Cubic Cs2TlRhCl6 from first principles

The starting structure is a calculated one from the Alexandria database (agm004472710).

How was it computed?
We optimised the atoms and lattice with plane-wave r2SCAN in VASP, keeping the symmetry. For comparison we relaxed it with the hybrid HSE06 (VASP) and PBEsol (VASP).

Computing times, on virtual CPUs of a shared Intel Xeon server
Method | k-points | One run
r2SCAN (VASP) | 4×4×4 | not given
r2SCAN (GPAW) | 4×4×4 | 3.5 min on 4 CPUs
PBEsol (VASP) | 4×4×4 | not given
HLE17 (VASP) | 4×4×4 | not given
rSCAN (VASP) | 4×4×4 | not given
HSE06 (VASP) | 2×2×2 | not given
revM06 (VASP) | 2×2×2 | not given
One run is the wall time to compute the 10-atom cell from scratch, at fixed geometry with those k-points, plus any analysis of its bands, orbitals and charges, which differs between methods. Semilocal runs correct the energies, forces and stresses of HSE06 (VASP) and revM06 (VASP) for a coarse k-mesh, and a single run's time leaves them out.

Spin-orbit coupling is left out of the properties listed below, though the crystal holds Tl. The HSE06 k-mesh is coarse, which can put its gap about 0.05 eV off.

Where are the atoms?
The crystal is cubic (Fm-3m). Its primitive cell in fractional coordinates:
a, b, c = 7.544, 7.544, 7.544 Å; α, β, γ = 60°, 60°, 60°
Cl 0.7212 0.2788 0.2788
Cl 0.2788 0.7212 0.7212
Cl 0.2788 0.7212 0.2788
Cl 0.7212 0.2788 0.7212
Cl 0.2788 0.2788 0.7212
Cl 0.7212 0.7212 0.2788
Rh 0.5 0.5 0.5
Cs 0.25 0.25 0.25
Cs 0.75 0.75 0.75
Tl 0 0 0

What does the calculation predict?
Band gap (eV): r2SCAN gives 1.86, HSE06 gives 3.13, PBEsol gives 1.43
Formation energy (eV/atom): r2SCAN gives −1.543, HSE06 gives −1.444, PBEsol gives −1.343
Volume per atom (Å³): r2SCAN gives 30.36, HSE06 gives 31.15, PBEsol gives 29.03
Mean static permittivity: PBEsol gives 11.4
Bulk modulus (GPa): r2SCAN gives 24, HSE06 gives 20, PBEsol gives 25

In r2SCAN the gap is indirect; the valence edge is mainly Rh d; the conduction edge is mainly Rh d. revM06 typically makes a semiconductor's gap 1.3 eV too wide. The hybrid revM06 in the program VASP disagrees on the band gap, giving 4.52 eV.

What is known of its stability?
At 0 K, PBEsol finds no imaginary vibration at the zone centre.